Relaxed structures: Mn3Pt

The amount of Sn in Mn3Pt was varied, by putting it in place of one Pt atom in cells of 32 and 16 atoms. In each cell the atoms and the lattice relaxed.

Mn3Pt (Pm-3m), spin-polarized, relaxed in r2SCAN:
{"group": "Pm-3m", "cell": {"a": 3.934}, "sites": [["Mn", "3c", 0, 0.5, 0.5], ["Pt", "1a", 0, 0, 0]]}

Sn substituting for Pt in Mn3Pt (Pm-3m), 12.5% Sn, spin-polarized, relaxed in r2SCAN:
{"group": "Pm-3m", "cell": {"a": 7.896}, "sites": [["Mn", "12i", 0, 0.2571, 0.2571], ["Mn", "12j", 0.2513, 0.2513, 0.5], ["Pt", "1b", 0.5, 0.5, 0.5], ["Pt", "3c", 0, 0.5, 0.5], ["Pt", "3d", 0, 0, 0.5], ["Sn", "1a", 0, 0, 0]]}

Sn substituting for Pt in Mn3Pt (Pm-3m), 12.5% Sn, spin-polarized, relaxed in PBEsol (doubtful):
{"group": "Pm-3m", "cell": {"a": 7.401}, "sites": [["Mn", "12i", 0, 0.2604, 0.2604], ["Mn", "12j", 0.2458, 0.2458, 0.5], ["Pt", "1b", 0.5, 0.5, 0.5], ["Pt", "3c", 0, 0.5, 0.5], ["Pt", "3d", 0, 0, 0.5], ["Sn", "1a", 0, 0, 0]]}

Sn substituting for Pt in Mn3Pt (Pm-3m), 25% Sn, spin-polarized, relaxed in r2SCAN:
{"group": "Im-3m", "cell": {"a": 7.935}, "sites": [["Mn", "24h", 0, 0.2557, 0.2557], ["Pt", "6b", 0, 0, 0.5], ["Sn", "2a", 0, 0, 0]]}

Sn substituting for Pt in Mn3Pt (Pm-3m), 25% Sn, spin-polarized, relaxed in PBEsol:
{"group": "Im-3m", "cell": {"a": 7.252}, "sites": [["Mn", "24h", 0, 0.2553, 0.2553], ["Pt", "6b", 0, 0, 0.5], ["Sn", "2a", 0, 0, 0]]}
